Relaxed structures: LiYI4

In LiYI4, every I atom was replaced by Cl or Br. Each began in the structure of LiYI4, and the atoms and the lattice relaxed within its symmetry.

LiYI4 (C2/m), relaxed in HSE06+D3 (VASP):
{"group": "C2/m", "cell": {"a": 16.065, "b": 4.324, "c": 7.425, "beta": 117.44}, "sites": [["I", "4i", 0.1148, 0.5, 0.948], ["I", "4i", 0.1253, 0, 0.4631], ["Li", "2a", 0, 0, 0], ["Y", "2d", 0, 0.5, 0.5]]}

LiYI4 (C2/m), relaxed in rVV10 (our DFT code):
{"group": "C2/m", "cell": {"a": 15.575, "b": 4.333, "c": 7.409, "beta": 118.16}, "sites": [["I", "4i", 0.1223, 0.5, 0.957], ["I", "4i", 0.132, 0, 0.4655], ["Li", "2a", 0, 0, 0], ["Y", "2d", 0, 0.5, 0.5]]}

LiYI4 (C2/m), relaxed in r2SCAN+D3(BJ) (our DFT code):
{"group": "C2/m", "cell": {"a": 15.742, "b": 4.317, "c": 7.397, "beta": 117.87}, "sites": [["I", "4i", 0.119, 0.5, 0.9526], ["I", "4i", 0.1286, 0, 0.4641], ["Li", "2a", 0, 0, 0], ["Y", "2d", 0, 0.5, 0.5]]}

LiYCl4 (C2/m), relaxed in HSE06+D3 (VASP):
{"group": "C2/m", "cell": {"a": 13.649, "b": 3.912, "c": 6.603, "beta": 118.59}, "sites": [["Cl", "4i", 0.1102, 0.5, 0.2735], ["Cl", "4i", 0.1223, 0, 0.7808], ["Li", "2a", 0, 0, 0], ["Y", "2d", 0, 0.5, 0.5]]}

LiYCl4 (C2/m), relaxed in rVV10 (our DFT code):
{"group": "C2/m", "cell": {"a": 13.284, "b": 3.926, "c": 6.557, "beta": 119.33}, "sites": [["Cl", "4i", 0.117, 0.5, 0.9549], ["Cl", "4i", 0.1279, 0, 0.4624], ["Li", "2a", 0, 0, 0], ["Y", "2d", 0, 0.5, 0.5]]}

LiYCl4 (C2/m), relaxed in r2SCAN+D3(BJ) (our DFT code):
{"group": "C2/m", "cell": {"a": 13.396, "b": 3.905, "c": 6.532, "beta": 119.06}, "sites": [["Cl", "4i", 0.1147, 0.5, 0.952], ["Cl", "4i", 0.1252, 0, 0.4608], ["Li", "2a", 0, 0, 0], ["Y", "2d", 0, 0.5, 0.5]]}

LiYBr4 (C2/m), relaxed in rVV10 (our DFT code):
{"group": "C2/m", "cell": {"a": 14.243, "b": 4.08, "c": 6.886, "beta": 118.64}, "sites": [["Br", "4i", 0.1199, 0.5, 0.9564], ["Br", "4i", 0.1305, 0, 0.4645], ["Li", "2a", 0, 0, 0], ["Y", "2d", 0, 0.5, 0.5]]}

LiYBr4 (C2/m), relaxed in r2SCAN+D3(BJ) (our DFT code):
{"group": "C2/m", "cell": {"a": 14.354, "b": 4.057, "c": 6.859, "beta": 118.39}, "sites": [["Br", "4i", 0.117, 0.5, 0.9527], ["Br", "4i", 0.1274, 0, 0.463], ["Li", "2a", 0, 0, 0], ["Y", "2d", 0, 0.5, 0.5]]}
